TiVMoIr (F-43m)

This crystal was modelled from TiTaMoIr (F-43m) by replacing Ta by V.

r2SCAN: meta-GGA DFT (our DFT code), gave the structure
PBEsol: plane-wave DFT (our DFT code), relaxed for itself

Computing times, on virtual CPUs of a shared AMD EPYC server
Method | k-points | One run
r2SCAN (our DFT code) | 11×11×11 | 29 s on 1 CPU
PBEsol (our DFT code) | 11×11×11 | 12 s on 1 CPU
rMS-RPBEl (VASP) | 11×11×11 | not given
TPSS (VASP) | 11×11×11 | not given
HSE06 (our DFT code) | 9×9×9 | 60 s on 4 CPUs
RPA@r2SCAN (VASP) | n/a | not given
One run is the wall time to compute the 4-atom cell from scratch, at fixed geometry with those k-points, plus any analysis of its bands, orbitals and charges, which differs between methods. The RPA's time for a cell covers about twenty starts of its program, on the primitive cell and several k-meshes, which count as one run.

The plasma energy is the unscreened one, from the bands' slopes on the Fermi surface, which was sampled on a fine grid of its own, and not on the k-mesh. It is not the plasmon's energy, which is shifted by transitions between bands. Among metals that have been measured, Drude fits to optical data mostly come within 10% of such values for simple and noble metals. They are up to about 40% lower for transition metals and their compounds, and lower still for strongly correlated ones. Spin-orbit coupling can matter with Ir: in tests on metals with 5d elements, it lowered the plasma energy by 5% typically and 17% at most. The resistivity is only the part that phonons cause in a perfect, ordered crystal, by the Boltzmann equation with harmonic phonons and no thermal expansion. In tests, half of 74 compounds measured 1.1 to 2 times r2SCAN's value, or 1.2 to 2.1 times PBEsol's, in part from their defects. A quarter measured more, carbides often several times as much, and a few about a third less than was computed. Spin-orbit coupling is left out, and can matter with Ir: in tests with Ta, W, Re, Ir and Pt, leaving it out put the resistivity 4 to 36% low.

The crystal is cubic (F-43m). Its primitive cell in POSCAR format:
TiVMoIr
1.0
0 3.0668 3.0668
3.0668 0 3.0668
3.0668 3.0668 0
Ti Mo V Ir
1 1 1 1
Direct
0 0 0
0.75 0.75 0.75
0.5 0.5 0.5
0.25 0.25 0.25

Formation energy (eV/atom): r2SCAN gives −0.594, PBEsol gives −0.536
Volume per atom (Å³): r2SCAN gives 14.42, PBEsol gives 14.15
Resistivity from phonons at 300 K (mean over directions), in μΩ cm: r2SCAN gives 18.7, PBEsol gives 17.0
Drude plasma energy (mean over directions), in eV: r2SCAN gives 2.86, PBEsol gives 3.15

It has no band gap in r2SCAN. It has none in HSE06 either.

At 0 K, r2SCAN finds no imaginary vibration in a supercell of 256 atoms. The RPA's numerical error is about 5 meV per atom in a crystal with a clear gap and 15 in one without, or at times three times that, so it doesn't resolve smaller differences. In RPA@r2SCAN (VASP), at the r2SCAN geometry, this crystal's formation energy from the elements is −0.548 eV/atom.